Relaxed structures: Ga4PAs2Sb

In Ga4PAs2Sb, a fraction x of the Ga atoms was replaced by Al. Every composition used one cell of 8 atoms with 4 of these sites, and the atoms and the lattice relaxed.

Ga4PAs2Sb (P-42m), relaxed in PBE (VASP):
{"group": "P-42m", "cell": {"a": 5.813, "c": 5.797}, "sites": [["As", "2f", 0, 0.5, 0.5], ["Ga", "4n", 0.237, 0.237, 0.253], ["P", "1a", 0, 0, 0], ["Sb", "1d", 0.5, 0.5, 0]]}

AlGa3PAs2Sb (Cm), relaxed in PBE (VASP):
{"group": "Cm", "cell": {"a": 8.216, "b": 8.209, "c": 5.799, "beta": 90.03}, "sites": [["Al", "2a", 0.2662, 0.5, 0.7457], ["As", "4b", 0.2489, 0.2506, 0.5009], ["Ga", "2a", 0.2372, 0, 0.7476], ["Ga", "4b", 0.4988, 0.2618, 0.2531], ["P", "2a", 0.4999, 0.5, 0.001], ["Sb", "2a", 0.0014, 0.5, 0.9977]]}

Al2Ga2PAs2Sb (P2), relaxed in PBEsol (our DFT code):
{"group": "P2", "cell": {"a": 5.729, "b": 5.73, "c": 5.735, "beta": 90.0}, "sites": [["Al", "2e", 0.2551, 0.2362, 0.2338], ["As", "1c", 0.5, 0.5029, 0], ["As", "1d", 0.5, 0.0023, 0.5], ["Ga", "2e", 0.2528, 0.7629, 0.7604], ["P", "1a", 0, 0.9988, 0], ["Sb", "1b", 0, 0.4978, 0.5]]}

Al3GaPAs2Sb (Cm), relaxed in PBE (VASP):
{"group": "Cm", "cell": {"a": 8.203, "b": 8.213, "c": 5.797, "beta": 90.09}, "sites": [["Al", "2a", 0.2639, 0.5, 0.7453], ["Al", "4b", 0.4987, 0.2651, 0.2538], ["As", "4b", 0.2489, 0.2508, 0.499], ["Ga", "2a", 0.2395, 0, 0.7472], ["P", "2a", 0.4997, 0.5, 0.9992], ["Sb", "2a", 0.0017, 0.5, 0.0027]]}

Al4PAs2Sb (P-42m), relaxed in PBE (VASP):
{"group": "P-42m", "cell": {"a": 5.802, "c": 5.796}, "sites": [["Al", "4n", 0.2362, 0.2362, 0.254], ["As", "2f", 0, 0.5, 0.5], ["P", "1a", 0, 0, 0], ["Sb", "1d", 0.5, 0.5, 0]]}

Al4PAs2Sb (P-42m), relaxed in PBEsol (SIESTA):
{"group": "P-42m", "cell": {"a": 5.78, "c": 5.777}, "sites": [["Al", "4n", 0.2365, 0.2365, 0.254], ["As", "2f", 0, 0.5, 0.5], ["P", "1a", 0, 0, 0], ["Sb", "1d", 0.5, 0.5, 0]]}
